Computed properties of Ag3BiSe4 (Pc)

Ag3BiSe4 was modelled from Cu3BiSe4 (I-42m) by replacing Cu by Ag, then rearranging the Ag and Bi atoms into a pattern of space group Pc.

The geometry is from r2SCAN (VASP, 450 eV cutoff) under symmetry constraints. Single-point runs followed with the hybrid HSE06 (VASP). Values from PBEsol (VASP) follow a separate relaxation.

Computing times, on virtual CPUs of a shared Intel Xeon server
Method | k-points | One run
r2SCAN (VASP) | 5×5×4 | not given
r2SCAN (GPAW) | 5×5×4 | 10 min on 8 CPUs
PBEsol (VASP) | 5×5×4 | not given
HSE06 (VASP) | 6×6×4 | not given
One run is the wall time to compute the 16-atom cell from scratch, at fixed geometry with those k-points, plus any analysis of its bands, orbitals and charges, which differs between methods. HSE06 (VASP) takes its exact exchange from every second k-point along each axis.

HSE06 tends to make a metal's bands too wide and its moments too large, so a GGA is often nearer to measurement. The density of states is a broadened average over interpolated bands, and can be 20% or more from the value at the Fermi level itself.

The crystal is monoclinic (Pc). Its primitive cell in extended XYZ format, in Å:
16
Lattice="-3.0117 -3.0117 -6.1276 2.9603 2.9603 -6.077 6.1774 -6.1774 0" pbc="T T T"
Ag -0.056 -0.173 -6.183
Ag 0.243 -5.881 -5.965
Ag 5.941 -3.209 -9.221
Ag 0.232 -2.91 -9.004
Ag 6.251 -3.311 -3.153
Ag 6.019 -6.04 -0.115
Bi 2.906 -0.164 -9.044
Bi 2.989 -3.207 -6.006
Se 7.478 -4.668 -7.643
Se 1.67 -4.748 -7.858
Se 4.547 -4.694 -10.742
Se 1.408 -1.272 -4.332
Se -1.541 -1.566 -7.704
Se 4.841 -1.744 -7.371
Se 4.662 -4.813 -4.605
Se 1.365 -1.483 -10.896

In r2SCAN another ordering, of space group Fmm2, lies 29 meV/atom lower.

Property | Method and value
Formation energy (eV/atom) | r2SCAN gives −0.079, PBEsol gives −0.012
Volume per atom (Å³) | r2SCAN gives 28.14, PBEsol gives 27.13
Density of states within 0.4 eV of E_F (states/eV per atom) | r2SCAN gives 0.59, HSE06 gives 0.48, PBEsol gives 0.58

It has no band gap in r2SCAN, and the states at the Fermi level are mainly Se p and Ag d. It has none in HSE06 either. The machine-learned potential SevenNet-0 has no result, as it relaxes the crystal to another structure.